Relaxed structures: FeO

Films of FeO with (101) faces were cut to different thicknesses. Each has the bulk's composition, and bare surfaces. The in-plane lattice was held at the bulk's, and all atoms relaxed.

FeO (P42/mmc), spin-polarized, not the ground state, relaxed in PBE:
{"group": "P4_2/mmc", "cell": {"a": 2.795, "c": 5.201}, "sites": [["Fe", "2c", 0, 0.5, 0], ["O", "2f", 0.5, 0.5, 0.25]]}

The (101) surface of FeO (P42/mmc), 4.9 Å film, spin-polarized, not the ground state, relaxed in PBE:
8
Lattice="5.905 0 0 0 2.795 0 0 0 16.7008" pbc="T T F"
O 0.815 1.397 6.456
Fe 1.954 0 7.036
O 3.269 1.397 7.19
Fe 5.253 1.397 7.594
Fe 2.621 1.397 9.107
O 4.605 1.397 9.511
Fe 0.015 0 9.664
O 1.154 1.397 10.245

The (101) surface of FeO (P42/mmc), 7.4 Å film, spin-polarized, not the ground state, relaxed in PBE:
12
Lattice="5.905 0 0 0 2.795 0 0 0 19.168" pbc="T T F"
O 0.572 1.397 6.286
Fe 1.63 0 6.934
Fe 4.755 1.397 7.019
O 2.877 1.397 7.342
O 5.091 1.397 9.007
Fe 0.329 0 9.584
Fe 3.281 1.397 9.584
O 1.471 1.397 10.161
O 3.686 1.397 11.826
Fe 1.807 1.397 12.149
Fe 4.932 0 12.234
O 0.086 1.397 12.882

The (101) surface of FeO (P42/mmc), 9.9 Å film, spin-polarized, not the ground state, relaxed in PBE:
16
Lattice="5.905 0 0 0 2.795 0 0 0 21.6351" pbc="T T F"
O 1.182 1.397 6.16
Fe 2.231 0 6.89
O 3.546 1.397 7.089
Fe 5.569 1.397 7.224
Fe 3.178 1.397 9.118
O 5.155 1.397 9.147
Fe 0.559 0 9.324
O 1.561 1.397 10.097
O 3.689 1.397 11.538
Fe 4.691 0 12.311
O 0.095 1.397 12.488
Fe 2.072 1.397 12.517
Fe 5.586 1.397 14.411
O 1.705 1.397 14.546
Fe 3.02 0 14.745
O 4.069 1.397 15.475
